Relaxed structures: SrCa7

In SrCa7, one Sr atom in 4 was replaced by K, Zr or Ba. All runs used one cell of 32 atoms, in which the atoms and the lattice relaxed.

SrCa7 (Fm-3m), relaxed in r2SCAN:
{"group": "Fm-3m", "cell": {"a": 11.275}, "sites": [["Ca", "4b", 0, 0, 0.5], ["Ca", "24d", 0, 0.25, 0.25], ["Sr", "4a", 0, 0, 0]]}

SrCa7 (Fm-3m), relaxed in PBEsol:
{"group": "Fm-3m", "cell": {"a": 11.032}, "sites": [["Ca", "4b", 0, 0, 0.5], ["Ca", "24d", 0, 0.25, 0.25], ["Sr", "4a", 0, 0, 0]]}

SrCa7 (Fm-3m), relaxed in r2SCAN+SOC:
{"group": "Fm-3m", "cell": {"a": 11.273}, "sites": [["Ca", "4b", 0, 0, 0.5], ["Ca", "24d", 0, 0.25, 0.25], ["Sr", "4a", 0, 0, 0]]}

SrCa7 (Fm-3m), relaxed in HSE06:
{"group": "Fm-3m", "cell": {"a": 11.332}, "sites": [["Ca", "4b", 0, 0, 0.5], ["Ca", "24d", 0, 0.25, 0.25], ["Sr", "4a", 0, 0, 0]]}

SrCa7 (Fm-3m), relaxed in HSE12:
{"group": "Fm-3m", "cell": {"a": 11.352}, "sites": [["Ca", "4b", 0, 0, 0.5], ["Ca", "24d", 0, 0.25, 0.25], ["Sr", "4a", 0, 0, 0]]}

K substituting for Sr in SrCa7 (Fm-3m), 1 in 4, relaxed in r2SCAN:
{"group": "Pm-3m", "cell": {"a": 11.29}, "sites": [["Ca", "1b", 0.5, 0.5, 0.5], ["Ca", "3d", 0, 0, 0.5], ["Ca", "12i", 0, 0.2518, 0.2518], ["Ca", "12j", 0.2498, 0.2498, 0.5], ["K", "1a", 0, 0, 0], ["Sr", "3c", 0, 0.5, 0.5]]}

K substituting for Sr in SrCa7 (Fm-3m), 1 in 4, relaxed in PBEsol:
{"group": "Pm-3m", "cell": {"a": 11.05}, "sites": [["Ca", "1b", 0.5, 0.5, 0.5], ["Ca", "3d", 0, 0, 0.5], ["Ca", "12i", 0, 0.2518, 0.2518], ["Ca", "12j", 0.2499, 0.2499, 0.5], ["K", "1a", 0, 0, 0], ["Sr", "3c", 0, 0.5, 0.5]]}

K substituting for Sr in SrCa7 (Fm-3m), 1 in 4, relaxed in r2SCAN+SOC:
{"group": "Pm-3m", "cell": {"a": 11.288}, "sites": [["Ca", "1b", 0.5, 0.5, 0.5], ["Ca", "3d", 0, 0, 0.5], ["Ca", "12i", 0, 0.2516, 0.2516], ["Ca", "12j", 0.2499, 0.2499, 0.5], ["K", "1a", 0, 0, 0], ["Sr", "3c", 0, 0.5, 0.5]]}

K substituting for Sr in SrCa7 (Fm-3m), 1 in 4, relaxed in HSE06:
{"group": "Pm-3m", "cell": {"a": 11.349}, "sites": [["Ca", "1b", 0.5, 0.5, 0.5], ["Ca", "3d", 0, 0, 0.5], ["Ca", "12i", 0, 0.2521, 0.2521], ["Ca", "12j", 0.2498, 0.2498, 0.5], ["K", "1a", 0, 0, 0], ["Sr", "3c", 0, 0.5, 0.5]]}

K substituting for Sr in SrCa7 (Fm-3m), 1 in 4, relaxed in HSE12:
{"group": "Pm-3m", "cell": {"a": 11.372}, "sites": [["Ca", "1b", 0.5, 0.5, 0.5], ["Ca", "3d", 0, 0, 0.5], ["Ca", "12i", 0, 0.2521, 0.2521], ["Ca", "12j", 0.2498, 0.2498, 0.5], ["K", "1a", 0, 0, 0], ["Sr", "3c", 0, 0.5, 0.5]]}

Zr substituting for Sr in SrCa7 (Fm-3m), 1 in 4, relaxed in r2SCAN:
{"group": "Pm-3m", "cell": {"a": 11.148}, "sites": [["Ca", "1b", 0.5, 0.5, 0.5], ["Ca", "3d", 0, 0, 0.5], ["Ca", "12i", 0, 0.238, 0.238], ["Ca", "12j", 0.2482, 0.2482, 0.5], ["Sr", "3c", 0, 0.5, 0.5], ["Zr", "1a", 0, 0, 0]]}

Zr substituting for Sr in SrCa7 (Fm-3m), 1 in 4, relaxed in PBEsol:
{"group": "Pm-3m", "cell": {"a": 10.907}, "sites": [["Ca", "1b", 0.5, 0.5, 0.5], ["Ca", "3d", 0, 0, 0.5], ["Ca", "12i", 0, 0.2382, 0.2382], ["Ca", "12j", 0.2482, 0.2482, 0.5], ["Sr", "3c", 0, 0.5, 0.5], ["Zr", "1a", 0, 0, 0]]}

Zr substituting for Sr in SrCa7 (Fm-3m), 1 in 4, relaxed in r2SCAN+SOC:
{"group": "Pm-3m", "cell": {"a": 11.145}, "sites": [["Ca", "1b", 0.5, 0.5, 0.5], ["Ca", "3d", 0, 0, 0.5], ["Ca", "12i", 0, 0.2381, 0.2381], ["Ca", "12j", 0.2482, 0.2482, 0.5], ["Sr", "3c", 0, 0.5, 0.5], ["Zr", "1a", 0, 0, 0]]}

Zr substituting for Sr in SrCa7 (Fm-3m), 1 in 4, relaxed in HSE06:
{"group": "Pm-3m", "cell": {"a": 11.2}, "sites": [["Ca", "1b", 0.5, 0.5, 0.5], ["Ca", "3d", 0, 0, 0.5], ["Ca", "12i", 0, 0.2375, 0.2375], ["Ca", "12j", 0.2483, 0.2483, 0.5], ["Sr", "3c", 0, 0.5, 0.5], ["Zr", "1a", 0, 0, 0]]}

Zr substituting for Sr in SrCa7 (Fm-3m), 1 in 4, relaxed in HSE12:
{"group": "Pm-3m", "cell": {"a": 11.218}, "sites": [["Ca", "1b", 0.5, 0.5, 0.5], ["Ca", "3d", 0, 0, 0.5], ["Ca", "12i", 0, 0.2373, 0.2373], ["Ca", "12j", 0.2484, 0.2484, 0.5], ["Sr", "3c", 0, 0.5, 0.5], ["Zr", "1a", 0, 0, 0]]}

Ba substituting for Sr in SrCa7 (Fm-3m), 1 in 4, relaxed in r2SCAN:
{"group": "Pm-3m", "cell": {"a": 11.294}, "sites": [["Ba", "1a", 0, 0, 0], ["Ca", "1b", 0.5, 0.5, 0.5], ["Ca", "3d", 0, 0, 0.5], ["Ca", "12i", 0, 0.2521, 0.2521], ["Ca", "12j", 0.2501, 0.2501, 0.5], ["Sr", "3c", 0, 0.5, 0.5]]}

Ba substituting for Sr in SrCa7 (Fm-3m), 1 in 4, relaxed in PBEsol:
{"group": "Pm-3m", "cell": {"a": 11.045}, "sites": [["Ba", "1a", 0, 0, 0], ["Ca", "1b", 0.5, 0.5, 0.5], ["Ca", "3d", 0, 0, 0.5], ["Ca", "12i", 0, 0.2516, 0.2516], ["Ca", "12j", 0.2501, 0.2501, 0.5], ["Sr", "3c", 0, 0.5, 0.5]]}

Ba substituting for Sr in SrCa7 (Fm-3m), 1 in 4, relaxed in r2SCAN+SOC:
{"group": "Pm-3m", "cell": {"a": 11.293}, "sites": [["Ba", "1a", 0, 0, 0], ["Ca", "1b", 0.5, 0.5, 0.5], ["Ca", "3d", 0, 0, 0.5], ["Ca", "12i", 0, 0.2519, 0.2519], ["Ca", "12j", 0.2502, 0.2502, 0.5], ["Sr", "3c", 0, 0.5, 0.5]]}

Ba substituting for Sr in SrCa7 (Fm-3m), 1 in 4, relaxed in HSE06:
{"group": "Pm-3m", "cell": {"a": 11.357}, "sites": [["Ba", "1a", 0, 0, 0], ["Ca", "1b", 0.5, 0.5, 0.5], ["Ca", "3d", 0, 0, 0.5], ["Ca", "12i", 0, 0.2522, 0.2522], ["Ca", "12j", 0.25, 0.25, 0.5], ["Sr", "3c", 0, 0.5, 0.5]]}

Ba substituting for Sr in SrCa7 (Fm-3m), 1 in 4, relaxed in HSE12:
{"group": "Pm-3m", "cell": {"a": 11.379}, "sites": [["Ba", "1a", 0, 0, 0], ["Ca", "1b", 0.5, 0.5, 0.5], ["Ca", "3d", 0, 0, 0.5], ["Ca", "12i", 0, 0.2522, 0.2522], ["Ca", "12j", 0.25, 0.25, 0.5], ["Sr", "3c", 0, 0.5, 0.5]]}
